Magnetic moments of HoNiSi4 (I4/mcm)

The starting structure is that of LiRuSn4 (I4/mcm), with Li replaced by Ho, Ru replaced by Ni, and Sn replaced by Si.

VASP relaxed the atoms and the lattice in PBE, with PBE PAW potentials (Si, Ni_pv, Ho_3), a 520 eV cutoff, Gaussian smearing of 0.1 eV and 7×7×7 k-points along the computed cell's own vectors. The spins are collinear and spin–orbit coupling is left out, so no moment has an orbital part. An atom's moment is the part within a sphere round it, so the atoms' moments needn't add up to the cell's.

Computing times, on virtual CPUs of a shared Intel Xeon server
Method | k-points | Work | Runs | Total CPU time
PBE (VASP) | 7×7×7 | 1 cell of 12 atoms, relaxed | 6 | 2 h
A total includes any relaxation, mostly from another method's geometry, and further runs for band edges, spin states, other properties or references, whose cells and meshes can differ.

The atoms moved far, or the cell changed much in shape, as it relaxed. So its bonds may not be those of the starting structure. The 4f electrons of Ho are frozen in the core, as in Ho³⁺, so no computed moment includes theirs. By Hund's rules the free ion has 10 μB, from spin and orbit together, and a crystal's field can lower that. The PBE formation energy is against the pure elements, each relaxed by the same method, and has no fitted corrections. In a test on known compounds, such values lay typically 0.05 eV per atom from measured enthalpies, and over 0.18 in one case of ten. It doesn't show whether the crystal is stable against other compounds.

Net spin moment of the 12-atom cell, without the 4f electrons of Ho: PBE gives 0.00 μB
Formation energy: PBE gives −0.325 eV/atom
Volume: PBE gives 16.61 Å³ per atom

In PBE the state given has no atom with a moment of 0.1 μB or more, and no gap or one of under 0.1 eV. Its spins started with sizes of 1.5 μB on Ni. The crystal was first relaxed from a start with parallel spins, and two other patterns of signs were then tried at that geometry. Both ended with much the same moments as the first. An order that wasn't tried may lie lower. The relaxation kept the symmetry of the atoms and their starting spins. Any distortions of under 0.02 Å were then averaged out.

The crystal is tetragonal, I4/mcm (No. 140), with a = 5.562 Å, c = 12.885 Å. These and the sites are of the conventional cell, and the computed one has 12 atoms.

Element | Site | Position | Spin moment in PBE, without the 4f electrons of Ho (μB)
Si | 16l | 0.1574, 0.3426, 0.1620 | 0.00
Ni | 4a | 0, 0, 1/4 | 0.00
Ho | 4c | 0, 0, 0 | 0.00